Relaxed structures: TiGeO4

Films of TiGeO4 with (100) faces were cut to different thicknesses. Each has the bulk's composition, and bare surfaces. Indices refer to the conventional cell of the ordered crystal (Imm2). The in-plane lattice was held at the bulk's, and all atoms relaxed.

TiGeO4 (Imm2), relaxed in PBEsol (Quantum ESPRESSO):
{"group": "Imm2", "cell": {"a": 3.717, "b": 5.869, "c": 8.798}, "sites": [["Ge", "2b", 0, 0.5, 0.8646], ["O", "2a", 0, 0, 0.412], ["O", "2b", 0, 0.5, 0.0742], ["O", "4d", 0, 0.2493, 0.7545], ["Ti", "2a", 0, 0, 0.6403]]}

The (100) surface of TiGeO4 (Imm2), 3.7 Å film, relaxed in PBEsol (Quantum ESPRESSO):
12
Lattice="5.8673 0 0 0 8.7971 0 0 0 14.8573" pbc="T T F"
O 4.4 0.353 6.197
O 1.467 4.078 6.203
O 0.047 6.587 6.818
O 2.887 6.587 6.818
Ge 1.467 5.64 7.099
Ti 4.4 7.546 7.086
Ge 4.4 1.241 7.759
Ti 1.467 3.147 7.771
O 2.98 2.188 8.039
O 5.821 2.188 8.039
O 1.467 4.751 8.66
O 4.4 8.476 8.655

The (100) surface of TiGeO4 (Imm2), 5.6 Å film, relaxed in PBEsol (Quantum ESPRESSO):
18
Lattice="5.8673 0 0 0 8.7971 0 0 0 16.7146" pbc="T T F"
O 0.045 6.558 5.893
O 2.889 6.558 5.893
Ti 4.4 7.17 6.687
Ge 1.467 6.029 6.759
O 4.4 0.165 6.934
O 1.467 4.286 6.94
Ge 4.4 1.195 8.357
O 2.972 2.184 8.357
O 5.829 2.184 8.357
Ti 1.467 3.166 8.357
O 4.4 6.493 8.357
O 1.467 6.816 8.357
O 4.4 0.165 9.781
O 1.467 4.286 9.774
Ge 1.467 6.029 9.955
Ti 4.4 7.17 10.028
O 0.045 6.558 10.822
O 2.889 6.558 10.822

The (100) surface of TiGeO4 (Imm2), 7.4 Å film, relaxed in PBEsol (Quantum ESPRESSO):
24
Lattice="5.8673 0 0 0 8.7971 0 0 0 18.5719" pbc="T T F"
O 0.079 6.631 6.32
O 2.854 6.631 6.32
O 1.467 4.11 6.45
O 4.4 0.394 6.682
Ge 1.467 5.777 6.861
Ti 4.4 7.397 6.887
O 2.983 2.324 7.894
O 5.818 2.324 7.894
Ge 4.4 1.382 8.119
Ti 1.467 3.215 8.089
O 4.4 7.363 8.609
O 1.467 5.234 8.699
O 4.4 0.836 9.873
O 1.467 2.965 9.963
Ge 1.467 5.78 10.453
Ti 4.4 7.613 10.483
O 0.049 6.723 10.677
O 2.885 6.723 10.677
Ge 4.4 1.378 11.711
Ti 1.467 2.998 11.685
O 1.467 4.793 11.89
O 4.4 8.508 12.122
O 3.013 2.233 12.252
O 5.788 2.233 12.252
